Computed properties of Ba2MgCd4Al3 (P-4m2)

Ba2MgCd4Al3 was derived from Ba2AgIn4Al3 (P-4m2) by replacing In by Cd, then replacing Ag by Mg.

Method
Structure relaxed by r2SCAN in our DFT code. Relaxed separately: PBEsol (our DFT code), the machine-learned potential MACE-MPA-0 and optPBE-vdW (VASP).

Computing times, on virtual CPUs of a shared AMD EPYC server
Method | k-points | One run
r2SCAN (our DFT code) | 6×6×3 | 67 s on 1 CPU
r2SCAN (VASP) | 6×6×3 | not given
PBEsol (our DFT code) | 6×6×3 | 41 s on 1 CPU
optPBE-vdW (VASP) | 6×6×3 | not given
LAK (VASP) | 6×6×3 | not given
HSE06 (our DFT code) | 6×6×3 | 57 s on 6 CPUs
MACE-MPA-0 | n/a | under 1 s on 1 CPU
One run is the wall time to compute the 10-atom cell from scratch, at fixed geometry with those k-points, plus any analysis of its bands, orbitals and charges, which differs between methods.

optPBE-vdW is a nonlocal van der Waals functional whose exchange was fitted to molecular dimers. The density of states is a broadened average over interpolated bands, and can be 20% or more from the value at the Fermi level itself.

Properties
Property | r2SCAN | PBEsol | MACE-MPA-0 | optPBE-vdW
Formation energy (eV/atom) | −0.248 | −0.223 | −0.212 | −0.263
Volume per atom (Å³) | 26.61 | 25.62 | 27.02 | 27.25
Bulk modulus (GPa) | n/a | 46 | 33 | n/a
Density of states at E_F (states/eV per atom) | 0.56 | 0.61 | n/a | 0.61
Shear modulus (GPa) | n/a | 21 | 19 | n/a
Debye temperature from elasticity (K) | n/a | 224 | 214 | n/a
Highest phonon at Γ (cm⁻¹) | n/a | 238 | 200 | n/a

It has no band gap in r2SCAN. It has none in HSE06 either.

Stability
At 0 K, PBEsol finds no imaginary vibration at the zone centre.

Structure
{"space_group": "P-4m2 (No. 115)", "abc_angstrom": [4.714, 4.714, 11.975], "angles": [90, 90, 90], "sites": [["Al", "1b", 0.5, 0.5, 0], ["Al", "2g", 0.5, 0, 0.3705], ["Mg", "1a", 0, 0, 0], ["Cd", "1c", 0.5, 0.5, 0.5], ["Cd", "1d", 0, 0, 0.5], ["Cd", "2g", 0.5, 0, 0.1364], ["Ba", "2g", 0, 0.5, 0.2565]]}